Crystal record: PbZnSTe (P4/mmm)

This crystal was derived from PbSnSTe (P4/mmm; itself made from Pb2STe by substitution) by replacing Sn by Zn.

Method
Structure relaxed by PBE in the program VASP. Relaxed separately: the machine-learned potential MACE-MPA-0.

Computing times, on virtual CPUs of a shared server
Method | k-points | One run
PBE (VASP) | 8×8×6 | 71 s on 1 CPU
HSE06 (VASP) | 5×5×3 | 5.2 min on 2 CPUs
MACE-MPA-0 | n/a | under 1 s on 1 CPU
One run is the wall time to compute the 4-atom cell from scratch, at fixed geometry with those k-points, plus any analysis of its bands, orbitals and charges, which differs between methods.

A machine-learned potential finds that this structure, once disturbed, distorts and gains at least 272 meV per atom. The density of states is a broadened average over interpolated bands, and can be 20% or more from the value at the Fermi level itself. The formation energy's elemental references include the S8 molecule. The Fermi velocity is from interpolated bands, which at times puts it 10 to 20% too low.

Properties
Property | Method and value
Formation energy (eV/atom) | PBE gives −0.144, MACE-MPA-0 gives −0.150
Volume per atom (Å³) | PBE gives 27.17, MACE-MPA-0 gives 28.38
Bulk modulus (GPa) | MACE-MPA-0 gives 39
Density of states at E_F (states/eV per atom) | PBE gives 0.22
Highest phonon at Γ (cm⁻¹) | PBE gives 177, MACE-MPA-0 gives 185
Mean Fermi velocity (10⁵ m/s) | PBE gives 6.4

It has no band gap in PBE. Local-orbital LDA in the program SIESTA disagrees on the volume per atom, giving 25.12 Å³.

Stability
At 0 K, PBE finds it unstable, with imaginary vibration at the zone centre (down to 145i cm⁻¹).

Structure
The crystal is tetragonal (P4/mmm). Its primitive cell in POSCAR format:
PbZnSTe
1.0
4.3929 0 0
0 4.3929 0
0 0 5.6308
S Zn Te Pb
1 1 1 1
Direct
0 0 0.5
0.5 0.5 0.5
0.5 0.5 0
0 0 0